Relaxed structures: Hg2Zn3Se5

One point defect at a time was put into Hg2Zn3Se5: Se vacancy (site 2 of 5); Zn-on-Hg antisite (site 2 of 2); Se-on-Hg antisite (site 2 of 2). The perfect cell has 30 atoms. Its lattice was held, and the atoms relaxed.

Hg2Zn3Se5 (Cm), relaxed in HSE06:
{"group": "Cm", "cell": {"a": 7.199, "b": 4.157, "c": 17.271, "beta": 97.99}, "sites": [["Hg", "2a", 0.4018, 0, 0.2056], ["Hg", "2a", 0.4963, 0.5, 0.9882], ["Se", "2a", 0.0483, 0.5, 0.6451], ["Se", "2a", 0.1519, 0, 0.4561], ["Se", "2a", 0.2561, 0.5, 0.2682], ["Se", "2a", 0.3508, 0, 0.0517], ["Se", "2a", 0.4445, 0.5, 0.8337], ["Zn", "2a", 0.0964, 0.5, 0.7893], ["Zn", "2a", 0.2, 0, 0.6002], ["Zn", "2a", 0.3038, 0.5, 0.4119]]}

A neutral Se vacancy (site 2 of 5) in Hg2Zn3Se5 (Cm), 30-atom cell, relaxed in HSE06:
29
Lattice="6.2348 3.5997 0 0 -7.1993 0 -2.0783 -1.1999 -17.103" pbc="T T T"
Hg 0.049 -4.826 -16.967
Hg 2.08 -1.144 -16.967
Hg 4.111 2.373 -16.971
Se -0.004 -4.798 -14.271
Se 2.078 -1.204 -14.271
Se 4.159 2.401 -14.276
Zn -0.002 -2.399 -13.518
Zn 4.156 -2.402 -13.518
Zn 2.079 1.2 -13.518
Se -0.007 -2.395 -10.999
Se 4.157 -2.409 -10.999
Se 2.089 1.206 -11
Zn 2.059 -3.587 -10.233
Zn 0.021 0.012 -10.235
Zn 4.158 -0.023 -10.233
Se 2.061 -3.591 -7.716
Se 0.016 0.009 -7.718
Se 4.155 -0.019 -7.716
Zn 4.156 2.399 -7.42
Zn -0.001 -4.8 -6.799
Zn 2.077 -1.2 -6.799
Se -0.001 -4.8 -4.381
Se 2.077 -1.201 -4.381
Hg 4.155 -3.031 -3.658
Hg 2.621 1.513 -3.659
Hg 5.687 1.515 -3.658
Se 0.012 -2.406 -0.956
Se 4.157 -2.387 -0.956
Se 2.071 1.196 -0.956

A neutral Se vacancy (site 2 of 5) in Hg2Zn3Se5 (Cm), 30-atom cell, relaxed in PBEsol:
29
Lattice="6.1625 3.5579 0.0001 -0.0003 -7.1152 0 -2.0543 -1.1861 -16.984" pbc="T T T"
Hg 0.073 -4.785 -16.839
Hg 2.055 -1.102 -16.839
Hg 4.04 2.333 -16.839
Se -0.004 -4.742 -14.166
Se 2.053 -1.19 -14.166
Se 4.109 2.372 -14.168
Zn -0.002 -2.372 -13.409
Zn 4.107 -2.373 -13.409
Zn 2.053 1.185 -13.407
Se -0.004 -2.369 -10.916
Se 4.109 -2.376 -10.916
Se 2.062 1.19 -10.916
Zn 2.043 -3.549 -10.146
Zn 0.013 0.008 -10.149
Zn 4.11 -0.013 -10.146
Se 2.032 -3.547 -7.655
Se 0.019 0.011 -7.657
Se 4.106 -0.024 -7.655
Zn 4.107 2.371 -7.307
Zn -0.002 -4.745 -6.754
Zn 2.052 -1.187 -6.754
Se -0.001 -4.745 -4.353
Se 2.052 -1.186 -4.353
Hg 4.107 -3.02 -3.673
Hg 2.617 1.511 -3.679
Hg 5.6 1.509 -3.673
Se 0.028 -2.385 -0.987
Se 4.111 -2.341 -0.987
Se 2.031 1.172 -0.991

A neutral Se vacancy (site 2 of 5) in Hg2Zn3Se5 (Cm), 30-atom cell, relaxed in r2SCAN:
29
Lattice="6.1945 3.5764 0.0001 0.0001 -7.153 0 -2.065 -1.1922 -17.1258" pbc="T T T"
Hg 0.084 -4.817 -16.967
Hg 2.065 -1.096 -16.967
Hg 4.051 2.339 -16.971
Se -0.003 -4.768 -14.267
Se 2.064 -1.196 -14.267
Se 4.13 2.384 -14.271
Zn -0.003 -2.384 -13.516
Zn 4.128 -2.387 -13.516
Zn 2.064 1.192 -13.509
Se -0.006 -2.381 -11.006
Se 4.13 -2.392 -11.006
Se 2.073 1.197 -11.004
Zn 2.048 -3.566 -10.236
Zn 0.017 0.01 -10.238
Zn 4.131 -0.02 -10.236
Se 2.046 -3.568 -7.73
Se 0.016 0.009 -7.731
Se 4.128 -0.021 -7.729
Zn 4.128 2.383 -7.425
Zn -0.002 -4.77 -6.816
Zn 2.063 -1.193 -6.816
Se 0 -4.77 -4.41
Se 2.064 -1.191 -4.41
Hg 4.129 -3.039 -3.697
Hg 2.637 1.522 -3.703
Hg 5.627 1.519 -3.697
Se 0.033 -2.402 -0.987
Se 4.131 -2.348 -0.987
Se 2.037 1.176 -0.99

A neutral Se vacancy (site 2 of 5) in Hg2Zn3Se5 (Cm), 30-atom cell, relaxed in r2SCAN+rVV10:
29
Lattice="6.1612 3.5572 0 0 -7.1143 0 -2.0537 -1.1857 -17.0535" pbc="T T T"
Hg 0.1 -4.8 -16.901
Hg 2.054 -1.07 -16.901
Hg 4.014 2.317 -16.906
Se -0.003 -4.743 -14.216
Se 2.052 -1.189 -14.216
Se 4.107 2.371 -14.22
Zn -0.003 -2.372 -13.462
Zn 4.106 -2.374 -13.462
Zn 2.053 1.185 -13.451
Se -0.006 -2.368 -10.958
Se 4.107 -2.378 -10.958
Se 2.061 1.19 -10.954
Zn 2.039 -3.547 -10.184
Zn 0.014 0.008 -10.186
Zn 4.109 -0.017 -10.184
Se 2.033 -3.547 -7.684
Se 0.017 0.01 -7.686
Se 4.105 -0.023 -7.684
Zn 4.105 2.37 -7.339
Zn -0.002 -4.745 -6.777
Zn 2.051 -1.187 -6.777
Se 0.001 -4.744 -4.376
Se 2.053 -1.184 -4.376
Hg 4.108 -3.031 -3.699
Hg 2.631 1.519 -3.707
Hg 5.591 1.516 -3.699
Se 0.043 -2.394 -1.006
Se 4.109 -2.323 -1.006
Se 2.017 1.164 -1.011

A neutral Zn-on-Hg antisite (site 2 of 2) in Hg2Zn3Se5 (Cm), 30-atom cell, relaxed in HSE06:
30
Lattice="6.2348 3.5997 0 0 -7.1993 0 -2.0783 -1.1999 -17.103" pbc="T T T"
Hg 0.003 -4.856 -16.953
Hg -2.031 -1.173 -16.953
Hg 2.031 -1.169 -16.953
Se 0.001 -4.809 -14.293
Se 2.07 -1.194 -14.293
Se 4.163 2.403 -14.293
Zn 0 -2.402 -13.517
Zn 4.154 -2.399 -13.517
Zn 2.08 1.201 -13.509
Se 0 -2.402 -11.034
Se 4.154 -2.399 -11.034
Se 2.08 1.201 -11.024
Zn 2.078 -3.595 -10.243
Zn -0.004 -0.002 -10.249
Zn 4.16 -0.002 -10.243
Se 2.078 -3.585 -7.763
Se -0.013 -0.008 -7.767
Se 4.169 -0.008 -7.763
Zn 0.017 -4.81 -6.985
Zn 2.077 -1.18 -6.985
Zn 4.14 2.39 -6.985
Se 0.104 -4.861 -4.51
Se 2.078 -1.079 -4.51
Se 4.052 2.339 -4.51
Zn 2.078 1.2 -3.593
Hg -0.001 -2.401 -3.524
Hg 4.156 -2.4 -3.524
Se 2.078 1.2 -1.084
Se 0.003 -2.4 -0.88
Se 4.158 -2.397 -0.88

A neutral Zn-on-Hg antisite (site 2 of 2) in Hg2Zn3Se5 (Cm), 30-atom cell, relaxed in PBEsol:
30
Lattice="6.1625 3.5579 0.0001 -0.0003 -7.1152 0 -2.0543 -1.1861 -16.984" pbc="T T T"
Hg 0.003 -4.807 -16.808
Hg -2.003 -1.156 -16.808
Hg 2.001 -1.151 -16.808
Se 0.001 -4.754 -14.172
Se 2.046 -1.18 -14.172
Se 4.115 2.376 -14.172
Zn 0 -2.375 -13.406
Zn 4.105 -2.37 -13.406
Zn 2.057 1.188 -13.396
Se 0 -2.375 -10.951
Se 4.105 -2.37 -10.951
Se 2.057 1.188 -10.938
Zn 2.054 -3.552 -10.171
Zn -0.004 -0.002 -10.178
Zn 4.113 -0.002 -10.171
Se 2.054 -3.541 -7.716
Se -0.015 -0.009 -7.721
Se 4.122 -0.008 -7.716
Zn 0.017 -4.755 -6.954
Zn 2.053 -1.165 -6.954
Zn 4.091 2.362 -6.955
Se 0.11 -4.808 -4.504
Se 2.053 -1.058 -4.504
Se 3.998 2.308 -4.504
Zn 2.054 1.186 -3.581
Hg -0.001 -2.373 -3.506
Hg 4.107 -2.372 -3.506
Se 2.053 1.185 -1.104
Se 0.003 -2.372 -0.882
Se 4.109 -2.368 -0.882

A neutral Zn-on-Hg antisite (site 2 of 2) in Hg2Zn3Se5 (Cm), 30-atom cell, relaxed in r2SCAN:
30
Lattice="6.1945 3.5764 0.0001 0.0001 -7.153 0 -2.065 -1.1922 -17.1258" pbc="T T T"
Hg 0.004 -4.852 -16.947
Hg -1.995 -1.152 -16.948
Hg 1.995 -1.147 -16.947
Se 0.001 -4.78 -14.286
Se 2.055 -1.186 -14.286
Se 4.137 2.389 -14.286
Zn 0 -2.387 -13.513
Zn 4.128 -2.384 -13.513
Zn 2.066 1.193 -13.505
Se 0 -2.388 -11.044
Se 4.127 -2.383 -11.044
Se 2.067 1.194 -11.033
Zn 2.065 -3.572 -10.252
Zn -0.004 -0.002 -10.259
Zn 4.134 -0.003 -10.252
Se 2.064 -3.562 -7.787
Se -0.013 -0.008 -7.792
Se 4.142 -0.008 -7.787
Zn 0.015 -4.779 -7.008
Zn 2.064 -1.175 -7.008
Zn 4.115 2.376 -7.009
Se 0.106 -4.831 -4.551
Se 2.064 -1.069 -4.551
Se 4.023 2.323 -4.551
Zn 2.065 1.192 -3.647
Hg -0.001 -2.385 -3.511
Hg 4.128 -2.385 -3.511
Se 2.065 1.192 -1.149
Se 0.003 -2.385 -0.875
Se 4.131 -2.381 -0.875

A neutral Zn-on-Hg antisite (site 2 of 2) in Hg2Zn3Se5 (Cm), 30-atom cell, relaxed in r2SCAN+rVV10:
30
Lattice="6.1612 3.5572 0 0 -7.1143 0 -2.0537 -1.1857 -17.0535" pbc="T T T"
Hg 0.005 -4.834 -16.87
Hg -1.976 -1.141 -16.871
Hg 1.977 -1.136 -16.87
Se 0.001 -4.755 -14.225
Se 2.044 -1.179 -14.225
Se 4.115 2.376 -14.226
Zn -0.001 -2.375 -13.457
Zn 4.105 -2.37 -13.457
Zn 2.056 1.187 -13.449
Se 0 -2.375 -10.999
Se 4.104 -2.37 -10.999
Se 2.057 1.187 -10.988
Zn 2.053 -3.553 -10.21
Zn -0.004 -0.002 -10.218
Zn 4.111 -0.002 -10.21
Se 2.053 -3.544 -7.755
Se -0.012 -0.007 -7.761
Se 4.119 -0.007 -7.755
Zn 0.012 -4.752 -6.981
Zn 2.052 -1.171 -6.981
Zn 4.095 2.364 -6.981
Se 0.102 -4.803 -4.535
Se 2.052 -1.068 -4.535
Se 4.005 2.312 -4.535
Zn 2.054 1.186 -3.641
Hg -0.001 -2.373 -3.486
Hg 4.106 -2.372 -3.486
Se 2.054 1.186 -1.157
Se 0.004 -2.372 -0.867
Se 4.109 -2.368 -0.867

A neutral Se-on-Hg antisite (site 2 of 2) in Hg2Zn3Se5 (Cm), 30-atom cell, relaxed in HSE06:
30
Lattice="6.2348 3.5997 0 0 -7.1993 0 -2.0783 -1.1999 -17.103" pbc="T T T"
Hg -1.985 -8.195 -16.887
Hg 0.36 -4.732 -16.883
Hg 1.987 -1.132 -16.825
Se 0.073 -4.739 -14.248
Se 4.209 -4.743 -14.231
Se 2.132 -1.163 -14.203
Zn 2.145 -5.949 -13.492
Zn 0.051 -2.356 -13.487
Zn 4.226 -2.355 -13.51
Se 0.098 -2.4 -11.022
Se 4.248 -2.378 -11.039
Se 2.191 1.199 -11.025
Zn 2.185 -3.607 -10.283
Zn 0.09 0.014 -10.339
Zn 4.274 0.003 -10.247
Se 0.152 -0.025 -7.889
Se 2.25 -3.65 -7.819
Se 4.347 -0.035 -7.765
Zn 2.243 -1.209 -7.184
Zn 0.2 -4.888 -7.062
Zn 4.393 2.385 -7.012
Se 1.531 -1.597 -4.856
Se 3.78 -4.85 -4.664
Se 0.027 -5.016 -4.551
Hg 3.866 -2.316 -3.849
Se 1.248 0.41 -3.568
Hg 5.377 1.727 -2.882
Se 4.258 -2.224 -1.067
Se 2.134 -5.845 -0.877
Se 0.062 -2.33 -0.625

A neutral Se-on-Hg antisite (site 2 of 2) in Hg2Zn3Se5 (Cm), 30-atom cell, relaxed in PBEsol:
30
Lattice="6.1625 3.5579 0.0001 -0.0003 -7.1152 0 -2.0543 -1.1861 -16.984" pbc="T T T"
Hg 0.353 -4.631 -16.795
Hg 1.929 -1.241 -16.782
Hg -2 -8.078 -16.67
Se 0.053 -4.704 -14.164
Se 4.142 -4.699 -14.065
Se 2.078 -1.165 -14.141
Zn 0.05 -2.352 -13.378
Zn 4.146 -2.317 -13.408
Zn 2.087 1.205 -13.396
Se 4.187 -2.351 -10.958
Se 0.09 -2.38 -10.932
Se 2.158 1.17 -10.945
Zn 0.079 0.012 -10.253
Zn 2.153 -3.576 -10.212
Zn 4.217 -0.006 -10.155
Se 2.241 -3.616 -7.769
Se 0.151 -0.019 -7.819
Se 4.308 -0.047 -7.695
Zn 2.215 -1.204 -7.125
Zn 0.224 -4.825 -6.97
Zn 4.35 2.34 -6.947
Se 1.483 -1.632 -4.829
Se 3.712 -4.789 -4.624
Se 0.143 -4.818 -4.46
Hg 3.924 -2.179 -4.138
Se 1.265 0.398 -3.455
Hg 5.342 1.836 -2.814
Se 4.248 -2.271 -1.159
Se 2.062 -5.795 -0.905
Se 0.035 -2.303 -0.553

A neutral Se-on-Hg antisite (site 2 of 2) in Hg2Zn3Se5 (Cm), 30-atom cell, relaxed in r2SCAN:
30
Lattice="6.1945 3.5764 0.0001 0.0001 -7.153 0 -2.065 -1.1922 -17.1258" pbc="T T T"
Hg -2.031 -8.104 -16.871
Hg 0.412 -4.66 -16.871
Hg 1.941 -1.195 -16.856
Se 0.063 -4.721 -14.243
Se 4.174 -4.723 -14.212
Se 2.104 -1.165 -14.214
Zn 2.124 -5.926 -13.492
Zn 0.047 -2.35 -13.481
Zn 4.18 -2.347 -13.513
Se 0.094 -2.392 -11.022
Se 4.218 -2.369 -11.049
Se 2.178 1.18 -11.03
Zn 2.17 -3.593 -10.295
Zn 0.087 0.01 -10.346
Zn 4.246 -0.01 -10.247
Se 0.15 -0.024 -7.902
Se 2.251 -3.636 -7.84
Se 4.328 -0.059 -7.771
Zn 2.218 -1.209 -7.191
Zn 0.228 -4.86 -7.055
Zn 4.377 2.338 -7.028
Se 1.484 -1.616 -4.879
Se 3.752 -4.819 -4.697
Se 0.142 -4.909 -4.527
Hg 3.925 -2.194 -4.181
Se 1.253 0.376 -3.513
Hg 5.264 1.761 -2.813
Se 4.23 -2.218 -1.155
Se 2.094 -5.787 -0.871
Se 0.048 -2.313 -0.586

A neutral Se-on-Hg antisite (site 2 of 2) in Hg2Zn3Se5 (Cm), 30-atom cell, relaxed in r2SCAN+rVV10:
30
Lattice="6.1612 3.5572 0 0 -7.1143 0 -2.0537 -1.1857 -17.0535" pbc="T T T"
Hg -1.991 -8.065 -16.824
Hg 0.455 -4.615 -16.772
Hg 1.925 -1.187 -16.803
Se 0.062 -4.693 -14.176
Se 4.151 -4.695 -14.169
Se 2.088 -1.157 -14.168
Zn 4.15 -2.335 -13.465
Zn 0.043 -2.328 -13.423
Zn 2.116 1.219 -13.438
Se 0.094 -2.375 -10.973
Se 4.194 -2.352 -11.008
Se 2.17 1.175 -10.984
Zn 2.159 -3.571 -10.252
Zn 0.086 0.017 -10.3
Zn 4.225 -0.008 -10.194
Se 0.153 -0.016 -7.863
Se 2.246 -3.616 -7.805
Se 4.312 -0.058 -7.728
Zn 2.21 -1.201 -7.154
Zn 0.235 -4.828 -7.001
Zn 4.36 2.329 -6.988
Se 1.437 -1.635 -4.864
Se 3.699 -4.812 -4.672
Se 0.13 -4.877 -4.481
Hg 3.882 -2.186 -4.169
Se 1.23 0.348 -3.484
Hg 5.21 1.732 -2.791
Se 4.224 -2.203 -1.181
Se 2.096 -5.721 -0.897
Se 0.072 -2.315 -0.583
